Relaxed structures: Zr2MnZn

In Zr2MnZn at 7.5 GPa, every Zn atom was replaced by Ag, Cd, In or Hg. Each began in the structure of Zr2MnZn, and the atoms and the lattice relaxed at 7.5 GPa within its symmetry.

Zr2MnZn (P4/mmm), at 7.5 GPa, relaxed in PBEsol (our DFT code):
{"group": "P4/mmm", "cell": {"a": 4.437, "c": 3.22}, "sites": [["Mn", "1a", 0, 0, 0], ["Zn", "1c", 0.5, 0.5, 0], ["Zr", "2e", 0, 0.5, 0.5]]}

Zr2MnZn (P4/mmm), at 7.5 GPa, relaxed in vdW-DF3-opt2 (Quantum ESPRESSO):
{"group": "P4/mmm", "cell": {"a": 4.457, "c": 3.234}, "sites": [["Mn", "1a", 0, 0, 0], ["Zn", "1c", 0.5, 0.5, 0], ["Zr", "2e", 0, 0.5, 0.5]]}

Zr2MnAg (P4/mmm), at 7.5 GPa, relaxed in PBEsol (our DFT code):
{"group": "P4/mmm", "cell": {"a": 4.534, "c": 3.248}, "sites": [["Ag", "1c", 0.5, 0.5, 0], ["Mn", "1a", 0, 0, 0], ["Zr", "2e", 0, 0.5, 0.5]]}

Zr2MnAg (P4/mmm), at 7.5 GPa, relaxed in r2SCAN (VASP):
{"group": "P4/mmm", "cell": {"a": 4.563, "c": 3.304}, "sites": [["Ag", "1c", 0.5, 0.5, 0], ["Mn", "1a", 0, 0, 0], ["Zr", "2e", 0, 0.5, 0.5]]}

Zr2MnAg (P4/mmm), at 7.5 GPa, relaxed in HSE06 (our DFT code):
{"group": "P4/mmm", "cell": {"a": 4.553, "c": 3.327}, "sites": [["Ag", "1c", 0.5, 0.5, 0], ["Mn", "1a", 0, 0, 0], ["Zr", "2e", 0, 0.5, 0.5]]}

Zr2MnCd (P4/mmm), at 7.5 GPa, relaxed in PBEsol (our DFT code):
{"group": "P4/mmm", "cell": {"a": 4.546, "c": 3.346}, "sites": [["Cd", "1c", 0.5, 0.5, 0], ["Mn", "1a", 0, 0, 0], ["Zr", "2e", 0, 0.5, 0.5]]}

Zr2MnCd (P4/mmm), at 7.5 GPa, relaxed in r2SCAN (VASP):
{"group": "P4/mmm", "cell": {"a": 4.595, "c": 3.386}, "sites": [["Cd", "1c", 0.5, 0.5, 0], ["Mn", "1a", 0, 0, 0], ["Zr", "2e", 0, 0.5, 0.5]]}

Zr2MnCd (P4/mmm), at 7.5 GPa, relaxed in HSE06 (our DFT code):
{"group": "P4/mmm", "cell": {"a": 4.582, "c": 3.412}, "sites": [["Cd", "1c", 0.5, 0.5, 0], ["Mn", "1a", 0, 0, 0], ["Zr", "2e", 0, 0.5, 0.5]]}

Zr2MnIn (P4/mmm), at 7.5 GPa, spin-polarized, relaxed in PBEsol (our DFT code):
{"group": "P4/mmm", "cell": {"a": 4.159, "c": 4.171}, "sites": [["In", "1c", 0.5, 0.5, 0], ["Mn", "1a", 0, 0, 0], ["Zr", "2e", 0, 0.5, 0.5]]}

Zr2MnIn (P4/mmm), at 7.5 GPa, spin-polarized, relaxed in r2SCAN (VASP):
{"group": "P4/mmm", "cell": {"a": 4.231, "c": 4.284}, "sites": [["In", "1c", 0.5, 0.5, 0], ["Mn", "1a", 0, 0, 0], ["Zr", "2e", 0, 0.5, 0.5]]}

Zr2MnIn (P4/mmm), at 7.5 GPa, spin-polarized, relaxed in HSE06 (our DFT code):
{"group": "P4/mmm", "cell": {"a": 4.291, "c": 4.301}, "sites": [["In", "1c", 0.5, 0.5, 0], ["Mn", "1a", 0, 0, 0], ["Zr", "2e", 0, 0.5, 0.5]]}

Zr2MnHg (P4/mmm), at 7.5 GPa, relaxed in PBEsol (our DFT code):
{"group": "P4/mmm", "cell": {"a": 4.557, "c": 3.365}, "sites": [["Hg", "1c", 0.5, 0.5, 0], ["Mn", "1a", 0, 0, 0], ["Zr", "2e", 0, 0.5, 0.5]]}

Zr2MnHg (P4/mmm), at 7.5 GPa, relaxed in vdW-DF3-opt2 (Quantum ESPRESSO):
{"group": "P4/mmm", "cell": {"a": 4.584, "c": 3.376}, "sites": [["Hg", "1c", 0.5, 0.5, 0], ["Mn", "1a", 0, 0, 0], ["Zr", "2e", 0, 0.5, 0.5]]}

Zr2MnHg (P4/mmm), at 7.5 GPa, relaxed in r2SCAN (VASP):
{"group": "P4/mmm", "cell": {"a": 4.594, "c": 3.42}, "sites": [["Hg", "1c", 0.5, 0.5, 0], ["Mn", "1a", 0, 0, 0], ["Zr", "2e", 0, 0.5, 0.5]]}

Zr2MnHg (P4/mmm), at 7.5 GPa, relaxed in HSE06 (our DFT code):
{"group": "P4/mmm", "cell": {"a": 4.572, "c": 3.449}, "sites": [["Hg", "1c", 0.5, 0.5, 0], ["Mn", "1a", 0, 0, 0], ["Zr", "2e", 0, 0.5, 0.5]]}
